Crystal record: WZrS2Te2 (Pm)

This crystal was built from WMoS2Te2 (Pm; itself made from WTe2 by substitution) by replacing Mo by Zr.

Structure relaxed by PBE+D3(BJ) in the program VASP.

Computing times, on virtual CPUs of a shared server
Method | k-points | One run
PBE+D3(BJ) (VASP) | 5×10×3 | 4.7 min on 2 CPUs
r2SCAN+rVV10 (VASP) | 5×10×3 | 5.4 min on 6 CPUs
One run is the wall time to compute the 12-atom cell from scratch, at fixed geometry with those k-points, plus any analysis of its bands, orbitals and charges, which differs between methods.

The density of states is a broadened average over interpolated bands, and can be 20% or more from the value at the Fermi level itself. The formation energy's elemental references include the S8 molecule.

data_WZrS2Te2
_symmetry_space_group_name_H-M 'Pm'
_symmetry_Int_Tables_number 6
_cell_length_a 6.158
_cell_length_b 3.4
_cell_length_c 13.489
_cell_angle_alpha 90
_cell_angle_beta 96.4
_cell_angle_gamma 90
loop_
_atom_site_label
_atom_site_fract_x
_atom_site_fract_y
_atom_site_fract_z
S1 0.6939 0.5 0.9289
S2 0.7512 0.5 0.387
S3 0.9706 0 0.6176
S4 0.0822 0.5 0.1327
Zr1 0.1012 0.5 0.5046
Zr2 0.6222 0 0.5019
Te1 0.2477 0 0.3509
Te2 0.1862 0 0.8546
Te3 0.594 0 0.1344
Te4 0.4793 0.5 0.6582
W1 0.9482 0 0.0153
W2 0.3234 0.5 0.0045

Property | PBE+D3(BJ)
Formation energy (eV/atom) | −0.777
Volume per atom (Å³) | 23.39
Density of states within 0.4 eV of E_F (states/eV per atom) | 0.32

It has no band gap in PBE+D3(BJ), and the states at the Fermi level are mainly Zr d, W d and Te p.